Relaxed structures: YAgGe

In YAgGe, every Ge atom was replaced by Mg or Si. Each began in the structure of YAgGe, and the atoms and the lattice relaxed within its symmetry.

YAgGe (P-62m), relaxed in r2SCAN:
{"group": "P-62m", "cell": {"a": 7.141, "c": 4.21}, "sites": [["Ag", "3g", 0, 0.2505, 0.5], ["Ge", "1a", 0, 0, 0], ["Ge", "2d", "1/3", "2/3", 0.5], ["Y", "3f", 0, 0.5852, 0]]}

YAgGe (P-62m), relaxed in PBEsol:
{"group": "P-62m", "cell": {"a": 7.041, "c": 4.18}, "sites": [["Ag", "3g", 0, 0.2493, 0.5], ["Ge", "1a", 0, 0, 0], ["Ge", "2d", "1/3", "2/3", 0.5], ["Y", "3f", 0, 0.5825, 0]]}

YAgMg (P-62m), relaxed in r2SCAN:
{"group": "P-62m", "cell": {"a": 7.101, "c": 4.836}, "sites": [["Ag", "3g", 0, 0.237, 0.5], ["Mg", "1a", 0, 0, 0], ["Mg", "2d", "1/3", "2/3", 0.5], ["Y", "3f", 0, 0.554, 0]]}

YAgMg (P-62m), relaxed in PBEsol:
{"group": "P-62m", "cell": {"a": 7.03, "c": 4.754}, "sites": [["Ag", "3g", 0, 0.2367, 0.5], ["Mg", "1a", 0, 0, 0], ["Mg", "2d", "1/3", "2/3", 0.5], ["Y", "3f", 0, 0.5531, 0]]}

YAgSi (P-62m), relaxed in r2SCAN:
{"group": "P-62m", "cell": {"a": 7.038, "c": 4.194}, "sites": [["Ag", "3g", 0, 0.2495, 0.5], ["Si", "1a", 0, 0, 0], ["Si", "2d", "1/3", "2/3", 0.5], ["Y", "3f", 0, 0.5825, 0]]}

YAgMg (P-62m), held on the lattice of YAgGe, relaxed in r2SCAN:
{"group": "P-62m", "cell": {"a": 7.141, "c": 4.21}, "sites": [["Ag", "3g", 0, 0.2431, 0.5], ["Mg", "1a", 0, 0, 0], ["Mg", "2d", "1/3", "2/3", 0.5], ["Y", "3f", 0, 0.5744, 0]]}

YAgMg (P-62m), held on the lattice of YAgGe, relaxed in PBEsol:
{"group": "P-62m", "cell": {"a": 7.041, "c": 4.18}, "sites": [["Ag", "3g", 0, 0.2426, 0.5], ["Mg", "1a", 0, 0, 0], ["Mg", "2d", "1/3", "2/3", 0.5], ["Y", "3f", 0, 0.5725, 0]]}
